Computed properties of Sr2CuNi3As4 (C222)

This crystal was modelled from SrNi2As2 (I4/mmm) by replacing 25% of the Ni by Cu in an ordered pattern.

Method
The geometry is from PBE (VASP, 500 eV cutoff) under symmetry constraints. Values from the machine-learned potential SevenNet-l3i5 follow a separate relaxation.

Computing times, on virtual CPUs of a shared server
Method | k-points | One run
PBE (VASP) | 5×6×6 | 3.4 min on 2 CPUs
SevenNet-l3i5 | n/a | under 1 s on 1 CPU
One run is the wall time to compute the 10-atom cell from scratch, at fixed geometry with those k-points, plus any analysis of its bands, orbitals and charges, which differs between methods.

The density of states is a broadened average over interpolated bands, and can be 20% or more from the value at the Fermi level itself. The properties listed below are for a state with no moment on Ni.

Properties
Property | Method and value
Formation energy (eV/atom) | PBE gives −0.625, SevenNet-l3i5 gives −0.636
Volume per atom (Å³) | PBE gives 18.49, SevenNet-l3i5 gives 18.43
Density of states within 0.4 eV of E_F (states/eV per atom) | PBE gives 0.56

It has no band gap in PBE, and the states at the Fermi level are mainly Ni d and As p.

Stability
At 0 K, SevenNet-l3i5 finds it unstable, with imaginary vibration at the zone centre (down to 40i cm⁻¹). Its PBE energy of mixing from SrNi2As2 and SrCu2As2 in the I4/mmm structure is +5 meV/atom.

Structure
The crystal is orthorhombic (C222). Its primitive cell in POSCAR format:
Sr2CuNi3As4
1.0
-4.1787 4.1787 0
4.1814 4.1814 0
-2.0907 -2.0907 -5.29
Cu Ni As Sr
1 3 4 2
Direct
0.25 0 0.5
0.75 0.5 0.5
0.75 0 0.5
0.25 0.5 0.5
0.9944 0.3682 0.7258
0.5056 0.8576 0.7258
0.9944 0.6318 0.2742
0.5056 0.1424 0.2742
0.0007 0 0
0.4993 0.5 0